Relaxed structures: SnGe4Si9

One point defect at a time was put into SnGe4Si9: Si vacancy (site 5 of 9); Si vacancy (site 8 of 9). The perfect cell has 42 atoms. Its lattice was held, and the atoms relaxed.

A neutral Si vacancy (site 5 of 9) in SnGe4Si9 (R3m), 42-atom cell, relaxed in r2SCAN:
41
Lattice="-5.9131 3.414 0 5.9131 3.414 0 1.971 -1.138 -22.6239" pbc="T T T"
Si 0.017 -0.008 -21.683
Si -1.949 3.401 -21.665
Si 1.987 3.403 -21.683
Si 1.99 1.127 -20.923
Si 0.026 4.549 -20.914
Si 3.958 4.531 -20.914
Ge 2.017 1.111 -18.501
Ge 0.039 4.539 -18.488
Ge 3.973 4.524 -18.488
Ge 3.977 2.222 -17.584
Ge -3.878 2.273 -17.584
Ge 0.025 2.262 -17.639
Ge -0.111 2.34 -15.186
Ge 3.981 2.09 -15.095
Ge -3.761 2.335 -15.095
Si 0.03 0.004 -14.508
Si 1.982 3.386 -14.508
Si -2.045 3.457 -12.437
Si -0.036 0.028 -12.174
Si 1.928 3.431 -12.174
Si 1.954 1.148 -11.48
Si -2.014 1.205 -11.518
Si -0.08 4.555 -11.518
Si 1.964 1.142 -9.11
Si -1.996 1.179 -9.134
Si -0.048 4.553 -9.134
Si -0.019 2.287 -8.358
Si 3.92 2.303 -8.361
Si 1.937 5.696 -8.361
Si -0.012 2.283 -5.98
Si 3.929 2.292 -5.982
Si 1.951 5.693 -5.982
Si -0.012 0.008 -5.213
Si -1.986 3.423 -5.231
Si 1.958 3.42 -5.213
Sn 0.007 0 -2.6
Sn -1.97 3.414 -2.615
Sn 1.975 3.407 -2.6
Ge -1.966 1.139 -1.46
Ge 0.002 4.548 -1.46
Ge 1.981 1.132 -1.446

A neutral Si vacancy (site 5 of 9) in SnGe4Si9 (R3m), 42-atom cell, relaxed in PBEsol:
41
Lattice="-5.8981 3.4053 0 5.8981 3.4053 0 1.966 -1.1351 -22.6051" pbc="T T T"
Si 0.007 -0.002 -21.635
Si -1.955 3.399 -21.605
Si 1.971 3.4 -21.635
Si 1.969 1.133 -20.863
Si 0.018 4.544 -20.857
Si 3.938 4.523 -20.857
Ge 1.989 1.122 -18.436
Ge 0.026 4.537 -18.427
Ge 3.948 4.519 -18.427
Ge 3.951 2.221 -17.508
Ge -3.88 2.278 -17.508
Ge -0.002 2.271 -17.546
Ge -0.203 2.387 -15.071
Ge 3.959 1.999 -15.008
Ge -3.684 2.382 -15.008
Si 0.021 0.003 -14.512
Si 1.974 3.385 -14.512
Si -2.014 3.433 -12.584
Si -0.023 0.018 -12.178
Si 1.939 3.416 -12.178
Si -1.993 1.21 -11.551
Si -0.079 4.526 -11.551
Si 1.985 1.124 -11.525
Si 1.981 1.126 -9.151
Si -1.978 1.177 -9.168
Si -0.042 4.53 -9.168
Si 0 2.27 -8.391
Si 3.923 2.295 -8.393
Si 1.94 5.671 -8.393
Si 0 2.27 -6.012
Si 3.927 2.284 -6.013
Si 1.951 5.673 -6.013
Si -1.974 3.41 -5.263
Si -0.004 0.004 -5.237
Si 1.96 3.407 -5.237
Sn 0.007 0.003 -2.62
Sn -1.97 3.408 -2.641
Sn 1.967 3.398 -2.62
Ge -1.964 1.14 -1.439
Ge 1.974 1.131 -1.417
Ge -0.003 4.537 -1.439

A neutral Si vacancy (site 8 of 9) in SnGe4Si9 (R3m), 42-atom cell, relaxed in r2SCAN:
41
Lattice="-5.9131 3.414 0 5.9131 3.414 0 1.971 -1.138 -22.6239" pbc="T T T"
Ge -1.962 3.409 -21.928
Si 1.977 3.412 -21.756
Si 5.918 3.41 -21.756
Si -1.965 1.136 -21.043
Si 1.979 1.133 -21.048
Si 0.005 4.548 -21.043
Ge -1.968 1.141 -18.625
Ge 1.978 1.134 -18.627
Ge -0.001 4.548 -18.625
Ge -3.939 2.275 -17.77
Ge 0.003 2.274 -17.77
Ge 3.945 2.274 -17.77
Ge -3.94 2.275 -15.302
Ge 0 2.276 -15.303
Ge 3.944 2.275 -15.302
Si 0.002 0 -14.505
Si -1.971 3.414 -14.502
Si 1.972 3.412 -14.505
Si 0.001 0.001 -12.14
Si -1.973 3.415 -12.137
Si 1.971 3.413 -12.14
Si -1.972 1.138 -11.382
Si 1.97 1.139 -11.37
Si 0 4.553 -11.382
Si -1.973 1.139 -9.014
Si 1.969 1.139 -8.994
Si -0.002 4.553 -9.014
Si -0.011 2.282 -8.248
Si 3.948 2.281 -8.248
Si 1.969 5.682 -8.248
Si -0.007 2.28 -5.875
Si 3.94 2.279 -5.875
Si 1.968 5.69 -5.875
Si 0.01 0.01 -5.124
Si -1.99 3.425 -5.118
Si 1.967 3.4 -5.124
Sn 0.361 0.217 -2.492
Sn 1.964 2.993 -2.492
Sn -2.342 3.628 -2.478
Ge -0.001 4.557 -1.54
Ge 3.937 4.55 -1.54

A neutral Si vacancy (site 8 of 9) in SnGe4Si9 (R3m), 42-atom cell, relaxed in PBEsol:
41
Lattice="-5.8981 3.4053 0 5.8981 3.4053 0 1.966 -1.1351 -22.6051" pbc="T T T"
Ge -1.965 3.405 -22.03
Si 0.001 0 -21.741
Si 1.967 3.405 -21.741
Si 1.984 1.125 -21.053
Si -1.965 1.154 -21.054
Si -0.016 4.53 -21.054
Ge -1.966 1.143 -18.637
Ge 1.973 1.131 -18.636
Ge -0.007 4.536 -18.637
Ge 0.002 2.269 -17.757
Ge 3.932 2.273 -17.758
Ge 1.964 5.674 -17.758
Ge -0.001 2.271 -15.289
Ge 3.933 2.27 -15.289
Ge 1.966 5.675 -15.289
Si 0.001 0.001 -14.482
Si -1.967 3.406 -14.48
Si 1.966 3.404 -14.482
Si 0.002 0.001 -12.118
Si -1.968 3.406 -12.116
Si 1.966 3.403 -12.118
Si -1.966 1.135 -11.362
Si 0 4.54 -11.362
Si 1.966 1.135 -11.347
Si -1.966 1.135 -8.995
Si 1.966 1.135 -8.971
Si 0 4.54 -8.995
Si -0.009 2.275 -8.228
Si 3.941 2.275 -8.229
Si 1.966 5.665 -8.229
Si -0.002 2.271 -5.856
Si 3.933 2.271 -5.856
Si 1.966 5.674 -5.856
Si 0.013 0.008 -5.104
Si -1.98 3.413 -5.103
Si 1.966 3.39 -5.104
Sn 0.381 0.22 -2.473
Sn 1.966 2.965 -2.473
Sn -2.348 3.626 -2.47
Ge -1.966 1.135 -1.543
Ge 0 4.541 -1.543
